Relaxed structures: Mg2Cu3Zn

In Mg2Cu3Zn, one Zn atom in 6 was replaced by Li, Al or Au. All runs used one cell of 36 atoms, in which the atoms and the lattice relaxed.

Mg2Cu3Zn (P63/mmc), relaxed in r2SCAN:
{"group": "P6_3/mmc", "cell": {"a": 5.025, "c": 7.901}, "sites": [["Cu", "6h", 0.1709, 0.3418, 0.75], ["Mg", "4f", "1/3", "2/3", 0.0639], ["Zn", "2a", 0, 0, 0]]}

Mg2Cu3Zn (P63/mmc), relaxed in PBEsol:
{"group": "P6_3/mmc", "cell": {"a": 5.007, "c": 7.877}, "sites": [["Cu", "6h", 0.1708, 0.3417, 0.25], ["Mg", "4f", "1/3", "2/3", 0.5639], ["Zn", "2a", 0, 0, 0]]}

Mg2Cu3Zn (P63/mmc), relaxed in HSE06:
{"group": "P6_3/mmc", "cell": {"a": 5.107, "c": 7.972}, "sites": [["Cu", "6h", 0.1711, 0.3422, 0.25], ["Mg", "4f", "1/3", "2/3", 0.563], ["Zn", "2a", 0, 0, 0]]}

Li substituting for Zn in Mg2Cu3Zn (P63/mmc), 1 in 6, relaxed in r2SCAN:
{"group": "P-31m", "cell": {"a": 8.688, "c": 7.928}, "sites": [["Cu", "6k", 0, 0.17, 0.7477], ["Cu", "12l", 0.1627, 0.4949, 0.7505], ["Li", "1a", 0, 0, 0], ["Mg", "6k", 0, 0.3337, 0.064], ["Mg", "6k", 0, 0.3344, 0.4348], ["Zn", "1b", 0, 0, 0.5], ["Zn", "2c", "1/3", "2/3", 0], ["Zn", "2d", "1/3", "2/3", 0.5]]}

Li substituting for Zn in Mg2Cu3Zn (P63/mmc), 1 in 6, relaxed in PBEsol:
{"group": "P-31m", "cell": {"a": 8.656, "c": 7.904}, "sites": [["Cu", "6k", 0, 0.1699, 0.748], ["Cu", "12l", 0.1627, 0.495, 0.7504], ["Li", "1a", 0, 0, 0], ["Mg", "6k", 0, 0.3334, 0.0641], ["Mg", "6k", 0, 0.3342, 0.435], ["Zn", "1b", 0, 0, 0.5], ["Zn", "2c", "1/3", "2/3", 0], ["Zn", "2d", "1/3", "2/3", 0.5]]}

Li substituting for Zn in Mg2Cu3Zn (P63/mmc), 1 in 6, relaxed in HSE06:
{"group": "P-31m", "cell": {"a": 8.837, "c": 7.987}, "sites": [["Cu", "6k", 0, 0.1703, 0.7481], ["Cu", "12l", 0.1625, 0.4947, 0.7504], ["Li", "1a", 0, 0, 0], ["Mg", "6k", 0, 0.3335, 0.0629], ["Mg", "6k", 0, 0.3345, 0.4357], ["Zn", "1b", 0, 0, 0.5], ["Zn", "2c", "1/3", "2/3", 0], ["Zn", "2d", "1/3", "2/3", 0.5]]}

Al substituting for Zn in Mg2Cu3Zn (P63/mmc), 1 in 6, relaxed in r2SCAN:
{"group": "P-31m", "cell": {"a": 8.72, "c": 7.888}, "sites": [["Al", "1a", 0, 0, 0], ["Cu", "6k", 0, 0.1715, 0.7515], ["Cu", "12l", 0.1622, 0.4962, 0.7497], ["Mg", "6k", 0, 0.333, 0.4365], ["Mg", "6k", 0, 0.335, 0.0636], ["Zn", "1b", 0, 0, 0.5], ["Zn", "2c", "1/3", "2/3", 0], ["Zn", "2d", "1/3", "2/3", 0.5]]}

Al substituting for Zn in Mg2Cu3Zn (P63/mmc), 1 in 6, relaxed in PBEsol:
{"group": "P-31m", "cell": {"a": 8.69, "c": 7.865}, "sites": [["Al", "1a", 0, 0, 0], ["Cu", "6k", 0, 0.1714, 0.7513], ["Cu", "12l", 0.1623, 0.4962, 0.7497], ["Mg", "6k", 0, 0.3331, 0.4365], ["Mg", "6k", 0, 0.3354, 0.0637], ["Zn", "1b", 0, 0, 0.5], ["Zn", "2c", "1/3", "2/3", 0], ["Zn", "2d", "1/3", "2/3", 0.5]]}

Al substituting for Zn in Mg2Cu3Zn (P63/mmc), 1 in 6, relaxed in HSE06:
{"group": "P-31m", "cell": {"a": 8.856, "c": 7.954}, "sites": [["Al", "1a", 0, 0, 0], ["Cu", "6k", 0, 0.1712, 0.7524], ["Cu", "12l", 0.162, 0.4959, 0.7496], ["Mg", "6k", 0, 0.3329, 0.4377], ["Mg", "6k", 0, 0.3346, 0.0629], ["Zn", "1b", 0, 0, 0.5], ["Zn", "2c", "1/3", "2/3", 0], ["Zn", "2d", "1/3", "2/3", 0.5]]}

Au substituting for Zn in Mg2Cu3Zn (P63/mmc), 1 in 6, relaxed in r2SCAN:
{"group": "P-31m", "cell": {"a": 8.688, "c": 8.007}, "sites": [["Au", "1a", 0, 0, 0], ["Cu", "6k", 0, 0.1744, 0.7397], ["Cu", "12l", 0.1626, 0.4979, 0.7502], ["Mg", "6k", 0, 0.3316, 0.0644], ["Mg", "6k", 0, 0.3344, 0.4361], ["Zn", "1b", 0, 0, 0.5], ["Zn", "2c", "1/3", "2/3", 0], ["Zn", "2d", "1/3", "2/3", 0.5]]}

Au substituting for Zn in Mg2Cu3Zn (P63/mmc), 1 in 6, relaxed in PBEsol:
{"group": "P-31m", "cell": {"a": 8.657, "c": 7.982}, "sites": [["Au", "1a", 0, 0, 0], ["Cu", "6k", 0, 0.1742, 0.7399], ["Cu", "12l", 0.1626, 0.4981, 0.7502], ["Mg", "6k", 0, 0.3314, 0.0643], ["Mg", "6k", 0, 0.3342, 0.436], ["Zn", "1b", 0, 0, 0.5], ["Zn", "2c", "1/3", "2/3", 0], ["Zn", "2d", "1/3", "2/3", 0.5]]}

Au substituting for Zn in Mg2Cu3Zn (P63/mmc), 1 in 6, relaxed in HSE06:
{"group": "P-31m", "cell": {"a": 8.824, "c": 8.081}, "sites": [["Au", "1a", 0, 0, 0], ["Cu", "6k", 0, 0.1745, 0.7405], ["Cu", "12l", 0.1624, 0.498, 0.7502], ["Mg", "6k", 0, 0.3303, 0.0634], ["Mg", "6k", 0, 0.3342, 0.4372], ["Zn", "1b", 0, 0, 0.5], ["Zn", "2c", "1/3", "2/3", 0], ["Zn", "2d", "1/3", "2/3", 0.5]]}
